Crystal record: GaNbO4 (I41md)

The starting structure is a calculated one from the Alexandria database (agm005827821).

How was it computed?
The geometry is from r2SCAN (our DFT code, 500 eV cutoff) under symmetry constraints. Single-point runs followed with the hybrid HSE06 (our DFT code).

Computing times, on virtual CPUs of a shared AMD EPYC server
Method | k-points | One run
r2SCAN (our DFT code) | 6×6×6 | 57 s on 1 CPU
r2SCAN+rVV10 (our DFT code) | 6×6×6 | 26 s on 1 CPU
TASK (VASP) | 6×6×6 | not given
HSE06 (our DFT code) | 3×3×3 | 48 s on 1 CPU
revPBE0 (our DFT code) | 3×3×3 | 45 s on 1 CPU
One run is the wall time to compute the 12-atom cell from scratch, at fixed geometry with those k-points, plus any analysis of its bands, orbitals and charges, which differs between methods.

For the thermal conductivity, force constants were fitted to randomly displaced supercells, with k-meshes of their own, for the phonons' Boltzmann equation with three-phonon, four-phonon and isotope scattering. The crystal is perfect, ordered and at its 0 K volume, and conduction and scattering by electrons are left out. With r2SCAN or PBEsol, half of about 90 measured crystals came within a fifth and nine in ten within a factor of 2, not counting the softest and most anharmonic, for which no value is given. Heat that tunnels between modes is added, by Wigner's formula. Where vibrations are sensitive to thermal motion, as here, PBEsol has typically come out a sixth too low.

Where are the atoms?
The crystal is tetragonal (I41md). Its primitive cell in extended XYZ format, in Å:
12
Lattice="-3.2833 3.2833 3.024 3.2833 -3.2833 3.024 3.2833 3.2833 -3.024" pbc="T T T"
O 0 1.285 3.061
O 1.999 0 1.549
O 3.283 1.999 0.037
O 4.568 0 1.549
O 0 1.317 0.064
O -1.317 3.283 1.576
O 0 5.249 0.064
O 1.317 3.283 1.576
Ga 0 0 4.545
Ga 0 3.283 0.009
Nb 0 0 1.461
Nb 0 3.283 2.973

What does the calculation predict?
Property | Method and value
Band gap (eV) | r2SCAN gives 2.38, HSE06 gives 3.45
Formation energy (eV/atom) | r2SCAN gives −2.515
Volume per atom (Å³) | r2SCAN gives 10.87
Mean lattice thermal conductivity at 300 K (W/(m K)) | r2SCAN gives 3.57

In r2SCAN the gap is direct; the valence edge is mainly O p; the conduction edge is mainly Nb d.

What has been measured?
A sample of this composition has been made, with a cell that fits C2/m (Morosin et al., 1965).

What is known of its stability?
At 0 K, r2SCAN finds no imaginary vibration at the zone centre.